Relaxed structures from a DFT study of Zn on Ti's site in TiO2 (P42/mnm)

They can include metastable forms and reference structures, such as a clean host or a free molecule. Learned potentials proposed many of the starting structures, and made any amorphous part.

A periodic cell (O52Ti25Zn, charge -2), relaxed in r2SCAN:
78
Lattice="9.1927 0 -2.9531 0 4.5963 -8.8593 4.5963 9.1927 0" pbc="T T T"
Ti 6.931 6.85 -10.356
Ti 11.541 11.488 -10.359
O 10.082 8.288 -10.324
O 8.298 10.085 -10.342
O 10.087 12.894 -10.322
O 8.247 5.542 -10.219
Ti 9.183 4.588 -8.888
O 1.436 6.034 -8.854
O 3.207 7.815 -8.852
Ti 4.6 9.159 -8.86
Ti 9.156 9.218 -8.87
O 5.993 10.599 -8.855
O 10.575 10.592 -8.852
O 7.784 12.4 -8.858
O 12.378 12.393 -8.852
Ti 4.607 4.6 -8.848
O 5.962 6.012 -8.837
O 10.591 5.996 -8.85
O 7.774 7.821 -8.84
O 5.486 3.703 -7.388
O 3.685 5.497 -7.373
O 8.289 5.506 -7.366
Ti 2.282 6.874 -7.399
Ti 6.912 6.883 -7.39
Ti 11.463 6.903 -7.388
O 5.495 8.3 -7.377
O 10.09 8.293 -7.375
O 3.701 10.104 -7.376
O 8.29 10.089 -7.372
O 12.883 10.1 -7.397
Ti 6.851 11.531 -7.389
Ti 11.47 11.47 -7.393
O 0.936 3.654 -7.27
O 3.222 3.188 -5.889
O 7.774 3.223 -5.924
Ti 4.591 4.596 -5.88
Ti 9.204 4.578 -5.916
O 5.991 5.996 -5.906
O 10.583 5.993 -5.906
O 3.198 7.804 -5.896
O 7.793 7.796 -5.9
Ti 4.604 9.17 -5.884
Ti 9.178 9.205 -5.915
O 6.012 10.573 -5.879
O 10.557 10.609 -5.918
O 12.846 10.138 -4.539
Ti 2.31 2.294 -4.436
Ti 6.942 2.269 -4.437
O 0.902 3.69 -4.41
O 5.487 3.707 -4.433
O 10.087 3.691 -4.431
O 3.692 5.502 -4.427
O 8.292 5.491 -4.426
Ti 6.9 6.873 -4.429
Ti 11.522 6.904 -4.425
O 5.496 8.284 -4.439
O 10.096 8.298 -4.435
O 8.296 10.089 -4.414
Zn 9.186 0.006 -2.952
O 1.403 1.397 -2.953
O 5.999 1.394 -2.952
O 7.792 3.19 -2.954
Ti 4.6 4.568 -2.951
O 6.008 5.971 -2.965
O 10.579 5.977 -2.95
O 3.191 7.794 -2.957
O 7.821 7.779 -2.968
O 12.348 7.765 -2.951
Ti 9.198 9.156 -2.951
O 3.208 3.201 -2.95
Ti 9.204 4.615 -2.943
Ti 4.588 9.196 -2.927
O 5.53 8.248 -1.586
O 3.695 0.9 -1.483
Ti 2.28 2.263 -1.467
O 5.488 3.706 -1.466
O 3.699 5.503 -1.474
Ti 6.83 6.937 -1.471

A periodic cell (O52Ti25Zn), relaxed in r2SCAN:
78
Lattice="9.1927 0 -2.9531 0 4.5963 -8.8593 4.5963 9.1927 0" pbc="T T T"
Ti 6.931 6.915 -10.32
O 10.08 8.207 -10.34
O 8.305 10.074 -10.328
Ti 11.495 11.467 -10.298
O 10.101 12.88 -10.316
O 8.267 5.606 -10.173
Ti 9.228 4.601 -8.881
Ti 4.602 4.679 -8.88
O 3.099 7.68 -8.868
Ti 4.587 9.21 -8.882
O 5.956 10.634 -8.892
O 7.83 12.383 -8.851
O 12.384 12.386 -8.862
O 5.966 6.022 -8.828
O 10.632 6.017 -8.842
O 7.76 7.835 -8.823
Ti 9.196 9.143 -8.805
O 10.579 10.572 -8.845
O 5.501 3.734 -7.393
O 3.659 5.504 -7.383
O 8.285 5.509 -7.352
Ti 6.887 6.874 -7.355
O 5.466 8.285 -7.387
O 10.098 8.28 -7.359
O 3.673 10.051 -7.376
O 8.286 10.069 -7.396
O 12.88 10.114 -7.397
Ti 11.426 11.536 -7.389
Ti 6.844 11.595 -7.412
O 0.921 3.683 -7.289
Ti 11.44 6.836 -7.254
Ti 2.442 7.021 -7.184
O 3.237 3.194 -5.936
O 7.766 3.215 -5.925
Ti 4.578 4.581 -5.892
Ti 9.107 4.571 -5.911
O 5.979 6.007 -5.891
O 10.568 5.972 -5.872
O 7.775 7.801 -5.886
Ti 4.703 9.254 -5.92
Ti 9.147 9.265 -5.9
O 6.021 10.587 -5.923
O 10.531 10.636 -5.926
O 3.232 7.823 -5.82
O 12.787 10.125 -4.551
O 10.117 8.297 -4.458
Ti 2.299 2.34 -4.423
Ti 6.888 2.26 -4.416
O 10.065 3.612 -4.41
O 0.913 3.729 -4.42
O 5.489 3.734 -4.411
O 3.678 5.485 -4.414
O 8.27 5.46 -4.41
Ti 6.89 6.935 -4.427
O 5.501 8.309 -4.426
O 8.307 10.092 -4.416
Ti 11.469 6.896 -4.35
O 1.379 1.44 -3.077
O 3.206 3.174 -2.956
Ti 9.232 4.542 -2.969
O 7.857 7.754 -2.976
Ti 9.249 9.157 -2.958
Ti 4.497 9.258 -3.002
Zn 8.886 0.058 -2.879
O 6.034 1.382 -2.944
O 7.771 3.197 -2.946
Ti 4.647 4.648 -2.948
O 10.554 5.954 -2.936
O 5.939 6.089 -2.884
O 3.253 7.749 -2.908
O 12.344 7.706 -2.933
Ti 2.318 2.27 -1.553
O 3.795 0.924 -1.535
O 5.471 3.706 -1.464
O 3.645 5.443 -1.458
Ti 7.038 6.851 -1.453
O 5.784 8.655 -1.471
O 1.466 0.671 -0.653

A periodic cell (O52Ti25Zn, charge +2), relaxed in r2SCAN:
78
Lattice="9.1927 0 -2.9531 0 4.5963 -8.8593 4.5963 9.1927 0" pbc="T T T"
Ti 6.941 6.914 -10.324
O 10.086 8.198 -10.337
O 8.313 10.041 -10.329
Ti 11.491 11.464 -10.293
O 10.082 12.883 -10.319
O 8.291 5.611 -10.207
Ti 9.243 4.605 -8.881
Ti 4.614 4.654 -8.854
O 3.095 7.704 -8.867
Ti 4.563 9.205 -8.892
O 5.955 10.63 -8.888
O 7.846 12.355 -8.861
O 12.375 12.403 -8.865
O 5.969 6.003 -8.84
O 10.636 6.014 -8.836
O 7.766 7.822 -8.822
Ti 9.23 9.121 -8.795
O 10.572 10.572 -8.839
O 5.495 3.734 -7.377
O 3.654 5.504 -7.392
O 8.276 5.51 -7.361
Ti 6.887 6.878 -7.36
O 5.462 8.277 -7.396
O 3.677 10.059 -7.37
O 8.286 10.064 -7.398
O 12.882 10.142 -7.419
Ti 6.851 11.587 -7.423
Ti 11.421 11.556 -7.393
O 0.918 3.68 -7.302
Ti 11.45 6.839 -7.253
O 10.1 8.275 -7.346
Ti 2.451 7.025 -7.181
O 3.228 3.202 -5.935
O 7.761 3.219 -5.917
Ti 4.558 4.593 -5.874
Ti 9.09 4.594 -5.91
O 5.973 6.016 -5.88
O 10.572 5.969 -5.874
O 7.764 7.807 -5.885
Ti 4.701 9.239 -5.948
Ti 9.134 9.267 -5.894
O 6.027 10.578 -5.926
O 10.552 10.611 -5.918
O 3.236 7.83 -5.813
Ti 2.272 2.329 -4.463
O 12.843 10.145 -4.508
Ti 6.882 2.261 -4.418
O 10.061 3.615 -4.42
O 0.902 3.72 -4.417
O 5.49 3.726 -4.419
O 3.687 5.496 -4.406
O 8.28 5.486 -4.399
Ti 6.86 6.938 -4.438
Ti 11.459 6.886 -4.354
O 5.494 8.322 -4.406
O 10.077 8.276 -4.437
O 8.297 10.102 -4.413
O 1.383 1.447 -3.055
O 3.208 3.2 -2.984
O 7.765 3.202 -2.952
Ti 9.239 4.531 -2.973
Ti 9.236 9.152 -2.962
Ti 4.462 9.304 -3.04
Zn 8.901 0.011 -2.877
O 6.013 1.378 -2.937
Ti 4.673 4.65 -2.946
O 10.566 5.943 -2.927
O 5.952 6.071 -2.891
O 12.326 7.713 -2.934
O 3.239 7.786 -2.896
O 7.809 7.8 -2.923
Ti 2.348 2.354 -1.609
O 3.747 0.95 -1.505
O 5.471 3.702 -1.458
O 3.649 5.452 -1.468
O 5.805 8.664 -1.455
Ti 7.059 6.768 -1.445
O 1.555 0.576 -0.666

A periodic cell (O52Ti25Zn, charge +1, atomic moments summing to 0.9 μB), relaxed in r2SCAN:
78
Lattice="9.1927 0 -2.9531 0 4.5963 -8.8593 4.5963 9.1927 0" pbc="T T T"
Ti 6.933 6.916 -10.324
O 10.084 8.193 -10.336
O 8.322 10.031 -10.325
Ti 11.487 11.466 -10.291
O 10.089 12.893 -10.323
O 8.289 5.617 -10.194
Ti 9.243 4.608 -8.88
Ti 4.614 4.665 -8.865
O 3.091 7.695 -8.864
Ti 4.579 9.216 -8.885
O 5.954 10.627 -8.893
O 7.851 12.355 -8.864
O 12.371 12.398 -8.867
O 5.972 6.016 -8.834
O 10.639 6.018 -8.828
O 7.761 7.824 -8.819
Ti 9.222 9.119 -8.786
O 10.57 10.57 -8.84
O 5.49 3.743 -7.381
O 3.649 5.5 -7.391
O 8.28 5.508 -7.359
Ti 6.893 6.876 -7.358
O 5.464 8.279 -7.395
O 3.671 10.055 -7.372
O 8.291 10.067 -7.394
O 12.868 10.131 -7.425
Ti 6.852 11.599 -7.431
Ti 11.412 11.559 -7.389
O 0.915 3.689 -7.315
O 10.102 8.276 -7.342
Ti 11.448 6.84 -7.25
Ti 2.449 7.028 -7.18
O 3.224 3.203 -5.936
O 7.764 3.21 -5.92
Ti 4.564 4.599 -5.876
Ti 9.092 4.585 -5.91
O 5.972 6.019 -5.88
O 10.57 5.967 -5.876
O 7.77 7.807 -5.882
Ti 4.701 9.231 -5.949
Ti 9.138 9.27 -5.892
O 6.017 10.586 -5.938
O 10.556 10.62 -5.916
O 3.237 7.829 -5.812
Ti 2.263 2.321 -4.479
O 12.854 10.137 -4.501
Ti 6.888 2.265 -4.408
O 10.064 3.607 -4.421
O 0.901 3.72 -4.424
O 5.49 3.73 -4.419
O 3.692 5.501 -4.407
O 8.28 5.475 -4.404
Ti 11.452 6.881 -4.357
Ti 6.87 6.95 -4.431
O 5.494 8.331 -4.41
O 10.088 8.289 -4.436
O 8.294 10.102 -4.415
O 1.388 1.456 -3.047
O 3.211 3.207 -2.997
Ti 9.243 4.524 -2.978
Ti 9.233 9.158 -2.959
Ti 4.45 9.312 -3.045
Zn 8.858 0.016 -2.858
O 6.016 1.383 -2.939
O 7.766 3.203 -2.947
Ti 4.67 4.658 -2.95
O 10.553 5.942 -2.932
O 5.954 6.079 -2.887
O 12.333 7.692 -2.937
O 3.243 7.781 -2.893
O 7.812 7.786 -2.928
Ti 2.375 2.365 -1.624
O 3.741 0.94 -1.503
O 5.466 3.709 -1.463
O 3.646 5.445 -1.465
Ti 7.078 6.761 -1.449
O 5.8 8.661 -1.439
O 1.564 0.519 -0.654

A periodic cell (O128Ti63Zn, charge -2), relaxed in r2SCAN:
192
Lattice="-9.1927 -9.1927 0 9.1927 -9.1927 0 0 -9.1927 11.8124" pbc="T T T"
Ti 2.284 -16.109 1.449
Ti 6.922 -11.481 1.447
Ti -2.26 -16.128 1.467
O -3.698 -14.688 1.476
O 0.898 -14.689 1.478
O -5.487 -12.897 1.476
O -0.896 -12.89 1.47
O 3.698 -12.891 1.474
Ti -6.927 -11.457 1.469
Ti -2.296 -11.497 1.474
Ti 2.304 -11.496 1.475
O -3.69 -10.096 1.469
O 0.904 -10.097 1.472
O 5.496 -10.093 1.478
O -5.489 -8.301 1.477
O -0.896 -8.296 1.472
O 3.698 -8.298 1.47
Ti -2.296 -6.898 1.473
Ti 2.306 -6.899 1.474
O -3.691 -5.503 1.474
O 0.904 -5.504 1.47
O -0.891 -3.705 1.478
O -0.941 -17.444 1.581
O -8.245 -10.14 1.579
Ti 0.002 -18.391 2.904
Ti -4.592 -13.793 2.921
Ti -0.006 -13.799 2.95
O 1.4 -12.394 2.948
O -1.394 -10.594 2.948
O 3.201 -10.593 2.948
Ti -4.598 -9.205 2.95
Ti 4.607 -9.19 2.949
O -3.194 -7.801 2.947
O 1.402 -7.799 2.948
O -1.392 -6 2.948
O -3.221 -16.976 2.966
O 1.408 -16.985 2.956
O -1.41 -15.164 2.966
O 3.207 -15.186 2.955
Ti 4.601 -13.793 2.955
O -7.776 -12.421 2.966
O -3.19 -12.39 2.953
O 5.993 -12.401 2.955
O -5.965 -10.609 2.966
O 7.792 -10.601 2.956
Ti 0.004 -9.197 2.962
O 3.198 -6.003 2.953
Ti 0.014 -4.597 2.951
O 0.909 -19.295 4.443
O -0.902 -17.483 4.443
O 3.701 -17.492 4.425
Ti -2.294 -16.09 4.423
Ti 2.308 -16.084 4.407
O -3.694 -14.691 4.433
O 0.9 -14.692 4.425
O 5.502 -14.695 4.427
O -5.491 -12.894 4.432
O -0.892 -12.885 4.43
O 3.698 -12.891 4.427
O 8.299 -12.894 4.425
Ti -6.89 -11.496 4.424
Ti -2.29 -11.49 4.435
Ti 2.302 -11.496 4.426
Ti 6.889 -11.503 4.407
O -3.685 -10.092 4.43
O 0.905 -10.098 4.424
O 5.498 -10.094 4.425
O -0.897 -8.295 4.423
O 3.692 -8.302 4.43
Ti -2.293 -6.899 4.424
Ti 2.3 -6.903 4.435
O 0.899 -5.508 4.43
O -1.397 -19.789 5.899
Ti 0.003 -18.39 5.873
O -3.201 -16.989 5.907
O 1.403 -16.989 5.899
O -5.992 -15.191 5.902
O -1.397 -15.185 5.907
O 3.201 -15.192 5.903
Ti -4.592 -13.793 5.885
Ti 0.004 -13.793 5.902
Ti 4.599 -13.794 5.918
O -7.789 -12.401 5.906
O -3.194 -12.393 5.902
O 1.404 -12.401 5.898
O 5.999 -12.394 5.903
O -5.984 -10.597 5.907
O -1.396 -10.596 5.905
O 3.208 -10.597 5.898
Ti -4.593 -9.197 5.902
Ti 0.005 -9.197 5.931
Ti 4.6 -9.196 5.902
O -3.2 -7.796 5.897
O 1.404 -7.796 5.905
O -1.397 -5.992 5.897
Ti 0.003 -4.6 5.902
O -0.892 -22.078 7.374
Ti -2.291 -20.684 7.367
Ti 2.302 -20.687 7.378
O -3.685 -19.285 7.375
O 0.905 -19.291 7.381
O -5.491 -17.492 7.379
O -0.898 -17.488 7.381
O 3.693 -17.493 7.375
Ti -6.883 -16.083 7.396
Ti -2.294 -16.092 7.377
Ti 2.299 -16.095 7.367
Ti 6.895 -16.089 7.378
O -8.292 -14.692 7.379
O -3.691 -14.695 7.377
O 0.899 -14.7 7.375
O 5.498 -14.691 7.372
O -5.494 -12.891 7.377
O -0.894 -12.894 7.379
O 3.702 -12.895 7.372
Ti -2.303 -11.502 7.395
Ti 2.303 -11.495 7.379
O -3.694 -10.094 7.379
O 0.909 -10.102 7.362
O -0.902 -8.291 7.362
Ti 0.004 -18.39 8.841
O -7.785 -16.984 8.849
O 5.972 -16.976 8.838
O 7.783 -15.164 8.838
Ti -4.593 -13.794 8.848
O -3.2 -12.4 8.85
O 1.416 -12.421 8.839
O -1.401 -10.601 8.85
O 3.227 -10.609 8.839
Ti -0.003 -22.989 8.854
O -3.191 -21.583 8.851
O 1.4 -21.586 8.857
O -1.394 -19.787 8.856
O 3.201 -19.785 8.856
Ti -4.598 -18.399 8.854
Ti 4.605 -18.38 8.855
O -3.194 -16.993 8.856
O 1.401 -16.992 8.856
O -5.986 -15.186 8.85
O -1.393 -15.192 8.857
O 3.197 -15.195 8.851
Ti 0.011 -13.79 8.853
Ti 4.598 -13.791 8.885
Ti 0 -9.194 8.899
O 8.252 -17.444 10.226
O 0.946 -10.139 10.226
O 0.899 -23.882 10.327
O -0.896 -22.082 10.335
O 3.698 -22.083 10.33
Ti -2.296 -20.689 10.329
Ti 2.305 -20.688 10.331
O -3.69 -19.289 10.335
O 0.904 -19.29 10.332
O 5.496 -19.285 10.327
O -5.489 -17.494 10.327
O -0.896 -17.489 10.332
O 3.697 -17.49 10.335
Ti -2.296 -16.091 10.329
Ti 2.305 -16.091 10.329
Ti 6.935 -16.124 10.332
O -3.691 -14.695 10.33
O 0.903 -14.697 10.335
O 5.494 -14.688 10.328
O -0.892 -12.897 10.327
O 3.704 -12.897 10.329
Ti 2.259 -11.456 10.334
Ti -6.91 -16.112 10.355
Ti -2.275 -11.479 10.354
O -1.391 -24.384 11.809
Ti 0.004 -22.989 11.808
O -3.191 -21.583 11.808
O 1.402 -21.589 11.808
O -5.992 -19.783 11.809
O -1.394 -19.786 11.808
O 3.203 -19.787 11.808
Ti -4.597 -18.392 11.808
Ti 0.004 -18.39 11.808
Ti 4.607 -18.39 11.809
O -7.754 -16.953 11.809
O -3.196 -16.991 11.808
O 1.401 -16.992 11.808
O 5.998 -16.995 11.809
O -5.98 -15.179 11.809
O -1.395 -15.189 11.808
O 3.198 -15.195 11.808
Ti -4.593 -13.794 11.808
Ti 0.006 -13.793 11.808
Ti 4.599 -13.791 11.807
O -3.205 -12.407 11.809
O 1.397 -12.394 11.809
O -1.432 -10.632 11.808
Zn 0.001 -9.193 11.809

A periodic cell (O128Ti63Zn), relaxed in r2SCAN:
192
Lattice="-9.1927 -9.1927 0 9.1927 -9.1927 0 0 -9.1927 11.8124" pbc="T T T"
Ti -4.568 -13.789 0.042
Ti 0.026 -13.821 0
O -3.169 -12.393 0.004
O 1.413 -12.416 0
O -5.939 -10.581 0.021
O -1.367 -10.602 0.003
O 3.223 -10.616 0
Ti 4.603 -9.2 0.003
O -3.162 -7.796 0.003
O 1.408 -7.787 0.004
O 6.006 -7.801 0.012
O -1.373 -5.986 0.005
O 3.218 -5.992 0.001
Ti 0.032 -4.57 -0.001
O -3.23 -3.24 0.004
Zn 8.889 -9.13 0.067
Ti -2.274 -16.08 1.49
O 0.913 -14.768 1.467
O -3.693 -14.667 1.488
O -5.487 -12.89 1.476
O -0.868 -12.905 1.474
O 3.686 -12.937 1.475
Ti -2.275 -11.49 1.483
Ti 2.313 -11.506 1.477
Ti 6.928 -11.481 1.465
Ti -6.949 -11.406 1.473
O -3.661 -10.082 1.477
O 0.922 -10.098 1.471
O 5.512 -10.093 1.478
O -5.494 -8.288 1.469
O -0.884 -8.298 1.47
O 3.706 -8.299 1.47
Ti -2.269 -6.89 1.482
Ti 2.316 -6.89 1.478
O -3.713 -5.528 1.473
O 0.929 -5.478 1.467
O -0.883 -3.696 1.482
O -0.912 -17.373 1.634
O -8.26 -10.104 1.575
Ti 2.455 -15.979 1.665
Ti 0.038 -18.373 2.931
Ti -4.606 -13.749 2.947
O 3.216 -10.603 2.946
Ti 0.009 -9.189 2.936
O 1.41 -7.793 2.936
O -1.384 -5.989 2.947
O 3.216 -5.991 2.946
O -3.215 -16.963 2.977
O 1.46 -16.973 2.962
O 3.241 -15.167 3.027
O -1.414 -15.14 2.983
Ti 0.007 -13.799 2.958
Ti 4.694 -13.732 2.959
O -7.766 -12.4 2.972
O -3.177 -12.384 2.955
O 1.416 -12.408 2.952
O 6.014 -12.392 2.959
O -5.959 -10.592 2.968
O -1.372 -10.597 2.954
O 7.805 -10.587 2.952
Ti -4.571 -9.212 2.951
Ti 4.621 -9.186 2.952
O -3.188 -7.789 2.952
Ti 0.033 -4.583 2.956
O 3.708 -17.494 4.442
Ti -2.287 -16.081 4.438
O -3.682 -14.674 4.435
O 0.918 -14.702 4.438
O 5.509 -14.677 4.435
O -5.476 -12.874 4.442
O -0.87 -12.885 4.433
O 3.714 -12.88 4.421
O 8.309 -12.88 4.423
Ti -6.877 -11.481 4.435
Ti -2.276 -11.497 4.434
Ti 2.316 -11.494 4.426
Ti 6.932 -11.47 4.441
O -3.673 -10.092 4.432
O 0.917 -10.094 4.415
O 5.52 -10.094 4.423
O -0.887 -8.293 4.416
O 3.704 -8.303 4.424
Ti -2.289 -6.891 4.426
Ti 2.319 -6.89 4.405
O 0.91 -5.501 4.426
O 0.93 -19.269 4.459
O -0.882 -17.471 4.466
Ti 2.276 -16.139 4.538
O -1.372 -19.794 5.911
Ti -4.577 -18.378 5.9
Ti -0.008 -18.399 5.897
O -3.182 -16.977 5.912
O -5.973 -15.182 5.862
O -1.371 -15.174 5.918
O 3.213 -15.19 5.921
Ti -9.173 -13.789 5.902
Ti -4.569 -13.798 5.893
Ti 0.033 -13.787 5.912
Ti 4.581 -13.753 5.908
O -7.782 -12.386 5.906
O -3.173 -12.387 5.916
O 1.417 -12.385 5.906
O 6.009 -12.386 5.905
O -5.965 -10.602 5.925
O -1.379 -10.589 5.903
O 3.212 -10.587 5.905
Ti -4.581 -9.196 5.909
Ti 0.031 -9.206 5.876
O -3.196 -7.786 5.898
O 1.412 -7.799 5.871
O -1.393 -5.982 5.898
O 1.402 -16.985 5.953
Ti -6.872 -16.104 7.327
O -0.914 -8.277 7.347
O -0.881 -22.086 7.387
Ti -2.281 -20.703 7.394
Ti 2.313 -20.694 7.389
O -3.646 -19.285 7.356
O 0.922 -19.292 7.396
O -5.458 -17.489 7.371
O -0.879 -17.487 7.393
O 3.695 -17.494 7.382
Ti -2.263 -16.081 7.384
Ti 2.329 -16.067 7.437
Ti 6.87 -16.051 7.37
O -8.269 -14.676 7.362
O -3.681 -14.696 7.385
O 0.941 -14.657 7.409
O 5.498 -14.663 7.373
O -5.49 -12.911 7.389
O -0.878 -12.881 7.383
O 3.682 -12.894 7.391
Ti -2.27 -11.479 7.383
Ti 2.29 -11.444 7.392
O -3.661 -10.083 7.395
O 0.907 -10.076 7.36
O -7.805 -16.955 8.73
Ti -4.519 -18.392 8.845
Ti 0.022 -18.395 8.848
O 5.948 -16.947 8.827
O -5.978 -15.225 8.828
O 7.783 -15.162 8.832
Ti -4.563 -13.782 8.845
O -3.198 -12.401 8.839
O 3.272 -10.598 8.827
Ti -0.086 -9.11 8.813
Ti 0.014 -23.015 8.853
O -3.181 -21.584 8.863
O 1.413 -21.605 8.868
O -1.372 -19.793 8.863
O 3.218 -19.801 8.867
Ti 4.605 -18.379 8.86
O -3.137 -16.993 8.851
O 1.414 -16.976 8.873
O -1.371 -15.17 8.865
O 3.223 -15.187 8.88
Ti 4.627 -13.784 8.86
Ti 0.025 -13.746 8.87
O 1.363 -12.273 8.923
O -1.333 -10.622 8.884
O 8.197 -17.455 10.199
Ti -6.854 -16.118 10.228
O 0.898 -23.966 10.345
O -0.867 -22.101 10.338
O 3.688 -22.128 10.339
Ti -2.259 -20.694 10.347
Ti 2.306 -20.704 10.335
O -3.655 -19.3 10.342
O 0.925 -19.291 10.339
O 5.512 -19.285 10.327
O -5.375 -17.461 10.284
O -0.876 -17.488 10.34
O 3.701 -17.492 10.346
Ti -2.252 -16.076 10.333
Ti 6.885 -16.097 10.334
O -3.704 -14.72 10.34
O 0.937 -14.659 10.337
O 5.488 -14.67 10.332
O -0.912 -12.912 10.342
O 3.714 -12.861 10.338
O 1.197 -9.717 10.347
Ti 2.31 -16.085 10.363
Ti -2.315 -11.513 10.354
Ti 2.434 -11.482 10.353
O -7.721 -17.703 11.159
O -1.401 -24.38 11.806
Ti 0.023 -18.395 11.802
Ti -4.554 -18.349 11.796
O -6.086 -15.309 11.803
Ti -4.603 -13.817 11.804
O 1.389 -12.318 11.775
O -1.443 -10.674 11.798

A periodic cell (O128Ti63Zn, charge +1, atomic moments summing to 0.9 μB), relaxed in r2SCAN:
192
Lattice="-9.1927 -9.1927 0 9.1927 -9.1927 0 0 -9.1927 11.8124" pbc="T T T"
Ti 0.022 -13.815 0.001
O -3.174 -12.401 0
O -5.929 -10.624 0.007
Ti -4.558 -9.182 0.001
O 6.027 -7.818 0.005
Ti -4.539 -13.828 0.057
Zn 8.879 -9.168 0.087
Ti -2.259 -16.093 1.488
O 0.911 -14.764 1.466
O -3.687 -14.685 1.497
O -5.482 -12.909 1.468
O -0.871 -12.905 1.473
O 3.686 -12.936 1.471
Ti -2.275 -11.497 1.475
Ti 2.31 -11.508 1.471
Ti 6.924 -11.49 1.472
Ti -6.94 -11.414 1.471
O -3.671 -10.084 1.477
O 0.913 -10.103 1.463
O 5.509 -10.103 1.475
O -5.514 -8.295 1.462
O -0.892 -8.301 1.459
O 3.709 -8.302 1.466
Ti -2.281 -6.894 1.478
Ti 2.31 -6.901 1.462
O -3.719 -5.528 1.466
O 0.922 -5.488 1.461
O -0.892 -3.706 1.479
O -0.881 -17.367 1.619
O -8.257 -10.1 1.551
Ti 2.461 -15.961 1.666
Ti 0.058 -18.376 2.939
Ti 4.698 -13.736 2.949
O -1.379 -10.6 2.947
O 3.211 -10.606 2.944
O 7.806 -10.586 2.944
Ti -0.003 -9.189 2.913
Ti 4.621 -9.193 2.946
O -3.199 -7.791 2.948
O 1.407 -7.798 2.928
O -1.392 -5.995 2.942
O 3.211 -5.996 2.937
Ti 0.029 -4.588 2.949
O -3.204 -16.978 2.97
O 1.464 -16.969 2.959
O 3.244 -15.161 3.034
O -1.413 -15.148 2.983
Ti 0.006 -13.802 2.961
Ti -4.614 -13.749 2.951
O -7.77 -12.404 2.965
O -3.182 -12.39 2.95
O 1.414 -12.411 2.952
O 6.013 -12.392 2.959
O -5.965 -10.599 2.963
Ti -4.583 -9.209 2.958
O 3.704 -17.496 4.442
Ti -2.292 -16.088 4.434
O -3.687 -14.681 4.432
O 0.914 -14.702 4.441
O 5.504 -14.674 4.437
O -5.479 -12.879 4.439
O -0.875 -12.889 4.432
O 3.71 -12.88 4.418
O 8.306 -12.882 4.419
Ti -6.882 -11.491 4.434
Ti -2.288 -11.505 4.422
Ti 2.318 -11.499 4.419
Ti 6.935 -11.465 4.441
O -3.679 -10.096 4.428
O 0.914 -10.101 4.401
O 5.512 -10.099 4.425
O -0.89 -8.299 4.41
O 3.701 -8.305 4.42
Ti -2.296 -6.891 4.423
Ti 2.321 -6.887 4.378
O 0.906 -5.506 4.42
O 0.926 -19.273 4.454
O -0.879 -17.475 4.457
Ti 2.273 -16.138 4.541
Ti 0.034 -9.231 5.837
O -1.383 -19.791 5.914
Ti -0.014 -18.398 5.9
O -3.189 -16.988 5.912
O -5.981 -15.187 5.861
O -1.381 -15.181 5.92
O 3.208 -15.186 5.923
O 7.792 -15.177 5.893
Ti -4.569 -13.803 5.895
Ti 0.02 -13.796 5.914
Ti 4.565 -13.741 5.896
O -7.785 -12.391 5.903
O -3.171 -12.387 5.914
O 1.409 -12.382 5.913
O 6.004 -12.386 5.903
O -5.971 -10.602 5.92
O -1.376 -10.591 5.894
O 3.2 -10.591 5.91
Ti -4.585 -9.201 5.911
Ti 4.603 -9.188 5.894
O -3.199 -7.789 5.894
O 1.406 -7.806 5.858
Ti 0.015 -4.601 5.893
O 1.401 -16.991 5.953
Ti -6.902 -16.121 7.283
O -0.917 -8.267 7.317
O -0.889 -22.088 7.382
Ti -2.293 -20.706 7.393
Ti 2.309 -20.695 7.385
O -3.677 -19.295 7.372
O 0.914 -19.295 7.391
O -5.478 -17.492 7.371
O -0.888 -17.491 7.392
O 3.701 -17.494 7.384
Ti -2.277 -16.091 7.383
Ti 2.325 -16.074 7.436
Ti 6.853 -16.042 7.361
O -8.279 -14.685 7.356
O -3.682 -14.694 7.382
O 0.931 -14.669 7.403
O 5.492 -14.673 7.364
O -5.483 -12.902 7.381
O -0.882 -12.881 7.385
O 3.691 -12.884 7.404
Ti -2.257 -11.47 7.369
Ti 2.269 -11.451 7.388
O -3.66 -10.088 7.389
O 0.901 -10.066 7.37
Ti 0.002 -23.005 8.843
Ti -4.551 -18.402 8.842
Ti 0.013 -18.4 8.846
O 5.983 -16.973 8.834
O -7.798 -16.945 8.754
O -5.973 -15.19 8.794
O 7.789 -15.175 8.828
Ti 4.643 -13.812 8.847
Ti -4.535 -13.747 8.837
O -3.186 -12.391 8.831
Ti -0.12 -9.065 8.758
O -3.185 -21.595 8.864
O 1.411 -21.61 8.862
O -1.385 -19.795 8.859
O 3.215 -19.8 8.863
Ti 4.608 -18.388 8.859
O -3.17 -16.996 8.854
O 1.411 -16.984 8.87
O -1.382 -15.184 8.863
O 3.223 -15.193 8.876
Ti 0.012 -13.77 8.867
O 1.368 -12.307 8.914
O -1.331 -10.594 8.884
O 3.222 -10.58 8.874
O 8.284 -17.445 10.249
Ti -6.819 -16.025 10.16
O 0.897 -23.962 10.343
O -0.873 -22.1 10.334
O 3.688 -22.124 10.33
Ti -2.27 -20.697 10.341
Ti 2.304 -20.705 10.328
O -3.675 -19.295 10.334
O 0.917 -19.298 10.332
O 5.511 -19.296 10.325
O -0.886 -17.492 10.333
O 3.708 -17.493 10.34
O -5.427 -17.446 10.307
Ti -2.275 -16.089 10.329
Ti 6.905 -16.105 10.334
O -3.711 -14.717 10.331
O 0.93 -14.671 10.336
O 5.507 -14.694 10.329
O -0.915 -12.916 10.334
O 3.725 -12.912 10.338
Ti 2.31 -16.093 10.356
Ti 2.454 -11.598 10.361
Ti -2.307 -11.514 10.351
O 1.223 -9.727 10.355
O -7.596 -17.866 11.14
O -1.401 -24.375 11.807
O 1.411 -21.61 11.808
O -1.379 -19.796 11.809
O 3.217 -19.808 11.808
Ti 0.016 -18.401 11.787
Ti 4.607 -18.399 11.81
O -3.18 -16.998 11.81
O 1.406 -16.99 11.808
O -6.092 -15.302 11.798
O -1.388 -15.186 11.811
O 3.222 -15.197 11.809
Ti -4.604 -13.811 11.795
Ti 0.013 -13.785 11.808
O -3.229 -12.433 11.809
O 1.379 -12.337 11.78
O -1.438 -10.687 11.796
